Trigonal La2FeSnO6 from first principles

The starting structure is a calculated one from the Alexandria database (agm002177360).

r2SCAN: meta-GGA DFT (our DFT code), gave the structure
HSE06: hybrid DFT (VASP), at the r2SCAN geometry
PBEsol: plane-wave DFT (our DFT code), relaxed for itself
PET-OMat-S: machine-learned potential, relaxed for itself

Computing times, on virtual CPUs of a shared AMD EPYC server
Method | k-points | One run
r2SCAN (our DFT code) | 6×6×6 | 78 s on 1 CPU
r2SCAN (VASP) | 6×6×6 | not given
PBEsol (our DFT code) | 6×6×6 | 35 s on 1 CPU
r2SCAN+rVV10 (our DFT code) | 6×6×6 | 47 s on 1 CPU
HSEsol (our DFT code) | 3×3×3 | 64 s on 1 CPU
HSE06 (VASP) | 3×3×3 | not given
PET-OMat-S | n/a | under 1 s on 1 CPU
PBEsol+DMFT (w2dynamics) | 8×8×8 | not given
One run is the wall time to compute the 10-atom cell from scratch, at fixed geometry with those k-points, plus any analysis of its bands, orbitals and charges, which differs between methods. DMFT's k-points and times are for primitive cells, which can have fewer atoms, and one run covers its bands and all the iterations of its loop.

Bulk La2FeSnO6 was computed with parallel spins. At its relaxed geometry under PBEsol, the lower of two antiparallel starts ends about 15 meV per magnetic atom lower, so the moment, gap and stability given are not the ground state's.

Trigonal, R-3 (No. 148, hexagonal axes), with a = 5.810 Å, c = 13.414 Å
O 18f (0.0093, 0.4150, 0.2515)
Fe 3a (0, 0, 0)
Sn 3b (0, 0, 1/2)
La 6c (0, 0, 0.2468)

La has 3 O at 2.39 Å; Fe has 6 O at 2.11 Å; Sn has 6 O at 2.06 Å.

Property | r2SCAN | HSE06 | PBEsol | PET-OMat-S
Band gap (eV) | 0.86 | 2.96 | 0.08 | n/a
Formation energy (eV/atom) | −2.698 | n/a | −2.440 | n/a
Spin moment per atom (μB) | 0.40 | 0.40 | 0.40 | n/a
Volume per atom (Å³) | 13.07 | n/a | 12.83 | 13.58
Harmonic-mean electron mass (m_e) | 1.807 | n/a | n/a | n/a
Highest TO phonon at Γ (cm⁻¹) | n/a | n/a | 612 | 586

In r2SCAN the valence edge is mainly Fe d; the conduction edge is mainly Fe d. Dynamical mean-field theory (PBEsol+DMFT in w2dynamics; U = 7.2 eV and J = 0.82 eV on Fe d; a static U of 8 eV on O p; no 4f states) describes the paramagnet at 600 K. Such results depend on U and J, and a gap is typically 0.6 eV off. The paramagnet is an insulator, whose states are 92% Fe d just below the gap and 2% just above. It has a gap of about 2.3 eV and unscreened d moments of up to 3.8 μB.

At 0 K, PBEsol finds a vibration that is very soft or unstable.